Relaxed structures: Sr2MgReO6

Shear strain was applied to Sr2MgReO6 between [001] and [110]. The strain is the decrease of the right angle between them, in hundredths of a radian. Only the atoms relaxed in the strained cells.

Sr2MgReO6 (Fm-3m), +1.2% shear strain between [001] and [110], spin-polarized, relaxed in PBE (VASP):
{"group": "C2/m", "cell": {"a": 9.709, "b": 5.638, "c": 5.638, "beta": 124.81}, "sites": [["Mg", "2a", 0, 0, 0], ["O", "4i", 0.2426, 0.5, 0.7419], ["O", "8j", 0.0004, 0.2573, 0.2578], ["Re", "2d", 0, 0.5, 0.5], ["Sr", "4i", 0.25, 0, 0.7497]]}

Sr2MgReO6 (Fm-3m), +2.4% shear strain between [001] and [110], spin-polarized, relaxed in PBE (VASP):
{"group": "C2/m", "cell": {"a": 9.654, "b": 5.638, "c": 5.638, "beta": 124.35}, "sites": [["Mg", "2a", 0, 0, 0], ["O", "4i", 0.2426, 0.5, 0.741], ["O", "8j", 0.0008, 0.2573, 0.2582], ["Re", "2d", 0, 0.5, 0.5], ["Sr", "4i", 0.2499, 0, 0.7494]]}

Sr2MgReO6 (Fm-3m), +3.6% shear strain between [001] and [110], spin-polarized, relaxed in PBE (VASP):
{"group": "C2/m", "cell": {"a": 9.599, "b": 5.638, "c": 5.638, "beta": 123.88}, "sites": [["Mg", "2a", 0, 0, 0], ["O", "4i", 0.2426, 0.5, 0.7402], ["O", "8j", 0.0012, 0.2573, 0.2586], ["Re", "2d", 0, 0.5, 0.5], ["Sr", "4i", 0.2497, 0, 0.7491]]}
